Relaxed structures: HfTaC2

A uniaxial stress strained HfTaC2 along [1-100]. Positive strain is tensile. Indices refer to the conventional cell of the ordered crystal (R-3m). On the cubic axes of the simpler crystal in which Hf and Ta aren't told apart, [1-100] is of the type <211>. The atoms and the rest of the lattice relaxed, so that the only stress is the imposed one.

HfTaC2 (R-3m), +0.8% uniaxial strain along [1-100], relaxed in PBE (VASP):
{"group": "C2/m", "cell": {"a": 5.615, "b": 3.212, "c": 5.585, "beta": 109.51}, "sites": [["C", "4i", 0.2469, 0, 0.7409], ["Hf", "2a", 0, 0, 0], ["Ta", "2d", 0, 0.5, 0.5]]}

HfTaC2 (R-3m), +1.6% uniaxial strain along [1-100], relaxed in PBE (VASP):
{"group": "C2/m", "cell": {"a": 5.66, "b": 3.207, "c": 5.578, "beta": 109.63}, "sites": [["C", "4i", 0.2468, 0, 0.7409], ["Hf", "2a", 0, 0, 0], ["Ta", "2d", 0, 0.5, 0.5]]}

HfTaC2 (R-3m), +2.4% uniaxial strain along [1-100], relaxed in PBE (VASP):
{"group": "C2/m", "cell": {"a": 5.704, "b": 3.203, "c": 5.572, "beta": 109.77}, "sites": [["C", "4i", 0.2467, 0, 0.7408], ["Hf", "2a", 0, 0, 0], ["Ta", "2d", 0, 0.5, 0.5]]}

HfTaC2 (R-3m), +2.4% uniaxial strain along [1-100], other dimensions held, relaxed in PBE (VASP):
{"group": "C2/m", "cell": {"a": 5.704, "b": 3.216, "c": 5.607, "beta": 109.82}, "sites": [["C", "4i", 0.2467, 0, 0.7407], ["Hf", "2a", 0, 0, 0], ["Ta", "2d", 0, 0.5, 0.5]]}
